Relaxed structures: InAl4Sb5

One point defect at a time was put into InAl4Sb5: Al vacancy (site 1 of 4); Al vacancy (site 2 of 4). The perfect cell has 30 atoms. Its lattice was held, and the atoms relaxed.

InAl4Sb5 (Cm), relaxed in PBE (VASP):
{"group": "Cm", "cell": {"a": 7.73, "b": 4.463, "c": 18.397, "beta": 98.05}, "sites": [["Al", "2a", 0.0018, 0, 0.0055], ["Al", "2a", 0.1982, 0, 0.594], ["Al", "2a", 0.2993, 0.5, 0.398], ["Al", "2a", 0.4007, 0, 0.2019], ["In", "2a", 0.1002, 0.5, 0.8012], ["Sb", "2a", 0.0514, 0, 0.1538], ["Sb", "2a", 0.1526, 0.5, 0.9581], ["Sb", "2a", 0.247, 0, 0.7413], ["Sb", "2a", 0.349, 0.5, 0.5462], ["Sb", "2a", 0.4499, 0, 0.35]]}

A neutral Al vacancy (site 1 of 4) in InAl4Sb5 (Cm), 30-atom cell, spin-polarized, relaxed in PBE (VASP):
29
Lattice="0 -7.73 0 -6.6944 3.865 0 0 2.5767 -18.2153" pbc="T T T"
Sb 0 -2.769 -17.596
Sb -4.638 -2.482 -17.591
Sb -2.057 1.383 -17.591
In -4.458 -2.585 -14.746
In 0 -2.57 -14.749
In -2.236 1.28 -14.746
Sb -2.218 -3.875 -13.548
Sb -4.476 -0.01 -13.548
Sb 0 0.014 -13.535
Al -2.237 -3.865 -10.839
Al -4.457 0 -10.839
Al 0 -0.01 -10.826
Sb 0 -5.152 -9.946
Sb -2.236 -1.294 -9.935
Sb -4.458 2.571 -9.935
Al 0 -5.145 -7.21
Al -2.236 -1.29 -7.202
Al -4.459 2.575 -7.202
Sb -4.478 -2.581 -6.323
Sb 0 -2.559 -6.319
Sb -2.216 1.284 -6.323
Al -4.509 -2.598 -3.579
Al 0 -2.522 -3.576
Al -2.185 1.267 -3.579
Sb -2.233 -3.861 -2.774
Sb -4.461 0.004 -2.774
Sb 0 0.006 -2.546
Al -2.236 -3.867 -0.045
Al -4.459 -0.002 -0.045

A neutral Al vacancy (site 2 of 4) in InAl4Sb5 (Cm), 30-atom cell, spin-polarized, relaxed in PBE (VASP):
29
Lattice="0 -7.73 0 -6.6944 3.865 0 0 2.5767 -18.2153" pbc="T T T"
Sb -4.463 -2.57 -17.512
Sb -0.004 -2.567 -17.525
Sb -2.228 1.298 -17.525
In -0.007 -2.573 -14.654
In -2.225 1.292 -14.654
In -4.463 -2.584 -14.639
Sb -2.225 -3.867 -13.487
Sb -4.463 0.006 -13.503
Sb -0.007 -0.002 -13.487
Al -2.225 -3.871 -10.769
Al -4.463 0.003 -10.781
Al -0.006 -0.006 -10.769
Sb -6.677 -1.299 -9.889
Sb -2.249 -1.299 -9.889
Sb -4.463 2.588 -9.891
Al -6.646 -1.322 -7.14
Al -2.28 -1.322 -7.14
Al -4.463 2.622 -7.145
Sb 0 -2.583 -6.348
Sb -2.232 1.282 -6.348
Sb -4.463 -2.588 -6.103
Al -6.693 1.288 -3.621
Al -2.233 1.288 -3.621
Sb -2.379 -3.777 -2.931
Sb -4.463 -0.165 -2.922
Sb -6.547 3.953 -2.931
Al -2.246 -3.85 -0.225
Al -4.463 -0.002 -0.222
Al -6.68 3.88 -0.225
